Relaxed structures: Li2TaPO6

Hydrostatic pressure was applied to Li2TaPO6. The atoms and the lattice relaxed at each pressure.

Li2TaPO6 (P4/m), at 2 GPa, relaxed in PBE (VASP):
{"group": "P4/m", "cell": {"a": 5.005, "c": 3.835}, "sites": [["Li", "2f", 0, 0.5, 0.5], ["O", "1b", 0, 0, 0.5], ["O", "1d", 0.5, 0.5, 0.5], ["O", "4j", 0.2116, 0.3318, 0], ["P", "1c", 0.5, 0.5, 0], ["Ta", "1a", 0, 0, 0]]}

Li2TaPO6 (P4/m), at 4 GPa, relaxed in PBE (VASP):
{"group": "P4/m", "cell": {"a": 4.987, "c": 3.823}, "sites": [["Li", "2f", 0, 0.5, 0.5], ["O", "1b", 0, 0, 0.5], ["O", "1d", 0.5, 0.5, 0.5], ["O", "4j", 0.2102, 0.3333, 0], ["P", "1c", 0.5, 0.5, 0], ["Ta", "1a", 0, 0, 0]]}

Li2TaPO6 (P4/m), at 8 GPa, relaxed in PBE (VASP):
{"group": "P4/m", "cell": {"a": 4.954, "c": 3.8}, "sites": [["Li", "2f", 0, 0.5, 0.5], ["O", "1b", 0, 0, 0.5], ["O", "1d", 0.5, 0.5, 0.5], ["O", "4j", 0.2079, 0.336, 0], ["P", "1c", 0.5, 0.5, 0], ["Ta", "1a", 0, 0, 0]]}
